Relaxed structures: BVCGe

In BVCGe, every Ge atom was replaced by Si or Sn. Each began in the structure of BVCGe, and the atoms and the lattice relaxed within its symmetry.

BVCSi (R3m), held on the lattice of BVCGe, relaxed in PBE+D3(BJ) (VASP):
{"group": "R3m", "cell": {"a": 2.726, "c": 21.427}, "sites": [["B", "3a", 0, 0, 0.8396], ["C", "3a", 0, 0, 0.5095], ["Si", "3a", 0, 0, 0.9826], ["V", "3a", 0, 0, 0.4183]]}
